Relaxed structures: Sn2GeSiO8

One point defect at a time was put into Sn2GeSiO8: Si-on-Sn antisite (4-fold site); Ge-on-Sn antisite (4-fold site); Sn vacancy (8-fold site). The perfect cell has 24 atoms. Its lattice was held, and the atoms relaxed.

A neutral Ge-on-Sn antisite (4-fold site) in Sn2GeSiO8 (I-4), 24-atom cell, relaxed in PBEsol (VASP):
24
Lattice="-2.3786 -5.3481 2.3786 2.3786 -5.3481 -2.3786 4.7571 0 4.7571" pbc="T T T"
Si 2.362 -5.319 -2.335
O 1.427 -6.211 -1.246
O 1.009 -3.469 -0.891
O 3.748 -3.469 0.891
O 1.097 -9.811 0.966
O 0.868 -7.139 1.076
O 3.33 -6.211 1.246
O 1.51 -1.791 1.302
O 1.281 -4.463 1.413
Si 2.396 -5.319 2.335
Ge 0 -8.017 2.379
Ge 4.757 -7.89 2.379
Ge 4.757 -2.965 2.379
Sn 0 -2.686 2.379
O 3.62 -4.534 3.179
O 3.362 -1.915 3.321
O 1.494 -6.101 3.454
O 3.773 -7.263 3.814
O 1.12 -3.516 3.897
O 3.515 -9.882 3.956
Sn 0.078 -5.383 4.722
Sn 4.679 -5.383 4.792
O 3.637 -3.516 5.617
O 3.263 -6.101 6.061
